Computed properties of Zn6Sb3AsO12 (Pc)

Zn6Sb3AsO12 was modelled from Zn3As2O6 (P21/c) by replacing 75% of the As by Sb in an ordered pattern.

Method
We optimised the atoms and lattice with plane-wave PBEsol in our DFT code, keeping the symmetry. We then ran the hybrid HSE06 (our DFT code) on the result.

Computing times, on virtual CPUs of a shared AMD EPYC server
Method | k-points | One run
PBEsol (our DFT code) | 3×4×2 | 1.9 min on 2 CPUs
r2SCAN (our DFT code) | 3×4×2 | 62 s on 4 CPUs
DD-RSH-CAM (VASP) | 2×2×1 | not given
HSE06 (our DFT code) | 2×3×1 | 2 min on 4 CPUs
One run is the wall time to compute the 44-atom cell from scratch, at fixed geometry with those k-points, plus any analysis of its bands, orbitals and charges, which differs between methods. One run of DD-RSH-CAM (VASP) leaves out the run for its permittivity. Semilocal runs correct the energies, forces and stresses of HSE06 (our DFT code) for a coarse k-mesh, and a single run's time leaves them out.

Spin-orbit coupling is left out of the properties listed below, though the crystal holds Sb. The HSE06 k-mesh is coarse, which can put its gap about 0.05 eV off.

Structure
data_Zn6Sb3AsO12
_symmetry_space_group_name_H-M 'Pc'
_symmetry_Int_Tables_number 7
_cell_length_a 8.308
_cell_length_b 5.274
_cell_length_c 16.069
_cell_angle_alpha 90
_cell_angle_beta 98.64
_cell_angle_gamma 90
loop_
_atom_site_label
_atom_site_fract_x
_atom_site_fract_y
_atom_site_fract_z
O1 0.3679 0.2444 0.0395
O2 0.6326 0.7236 0.4633
O3 0.7699 0.2835 0.1457
O4 0.2416 0.1871 0.8525
O5 0.9171 0.7489 0.2163
O6 0.0875 0.2481 0.2898
O7 0.6109 0.2378 0.6015
O8 0.3759 0.2672 0.393
O9 0.5787 0.5665 0.297
O10 0.4199 0.0665 0.2013
O11 0.2611 0.5525 0.1713
O12 0.7346 0.0536 0.3319
Zn1 0.1304 0.6127 0.2613
Zn2 0.8723 0.1096 0.2443
Zn3 0.5895 0.1186 0.0716
Zn4 0.4053 0.6184 0.4302
Zn5 0.478 0.7061 0.1902
Zn6 0.5188 0.2074 0.3078
Sb1 0.2302 0.2037 0.1269
Sb2 0.7673 0.701 0.3729
Sb3 0.8272 0.6147 0.1026
As1 0.1833 0.1157 0.3891

Properties
Property | Method and value
Band gap (eV) | PBEsol gives 3.23, HSE06 gives 4.46
Formation energy (eV/atom) | PBEsol gives −1.382
Volume per atom (Å³) | PBEsol gives 15.82
Mean static permittivity | PBEsol gives 9.1

In PBEsol the gap is indirect; the valence edge is mainly O p; the conduction edge is mainly Sb p and O p. The hybrid DD-RSH-CAM in the program VASP disagrees on the band gap, giving 5.62 eV.

Stability
At 0 K, PBEsol finds no imaginary vibration at the zone centre, though r2SCAN in our DFT code finds a vibration that is very soft or unstable.